Crystal record: Ag6P2O6SeS (R3)

Ag6P2O6SeS was derived from Ag3NO3Se (R3c) by replacing 50% of the Se by S in an ordered pattern, then replacing N by P.

Our DFT code relaxed the cell in r2SCAN, with our DFT code's soft PAW datasets, plane waves to 500 eV, Gaussian smearing of 0.02 eV. That geometry also served for the hybrid HSE06 (VASP). A copy was also relaxed with PBEsol (our DFT code).

Computing times, on virtual CPUs of a shared AMD EPYC server
Method | k-points | One run
r2SCAN (our DFT code) | 4×4×4 | 66 s on 1 CPU
PBEsol (our DFT code) | 4×4×4 | 42 s on 1 CPU
MN12-SX (VASP) | 3×3×3 | not given
HSE06 (VASP) | 3×3×3 | not given
One run is the wall time to compute the 16-atom cell from scratch, at fixed geometry with those k-points, plus any analysis of its bands, orbitals and charges, which differs between methods.

The formation energy's elemental references include orthorhombic P and the S8 molecule.

The crystal is trigonal (R3). Its primitive cell in POSCAR format:
Ag6P2O6SeS
1.0
4.3602 2.5174 4.1081
-4.3602 2.5174 4.1081
0 -5.0347 4.1081
P O S Se Ag
2 6 1 1 6
Direct
0.0554 0.0554 0.0554
0.5395 0.5395 0.5395
0.3408 0.3866 0.0875
0.0875 0.3408 0.3866
0.3866 0.0875 0.3408
0.573 0.8898 0.8715
0.8898 0.8715 0.573
0.8715 0.573 0.8898
0.2311 0.2311 0.2311
0.727 0.727 0.727
0.0778 0.2277 0.7201
0.7201 0.0778 0.2277
0.2277 0.7201 0.0778
0.2172 0.7421 0.5583
0.7421 0.5583 0.2172
0.5583 0.2172 0.7421

At 0 K, r2SCAN finds no imaginary vibration at the zone centre, though PBEsol finds it unstable against strain.

Property | Method and value
Band gap (eV) | r2SCAN gives 1.22, HSE06 gives 1.92, PBEsol gives 0.89
Formation energy (eV/atom) | r2SCAN gives −0.401, PBEsol gives −0.332
Volume per atom (Å³) | r2SCAN gives 16.91, PBEsol gives 16.61
Mean static permittivity | r2SCAN gives 10.0

In r2SCAN the gap is indirect; the valence edge is mainly P p and Ag d.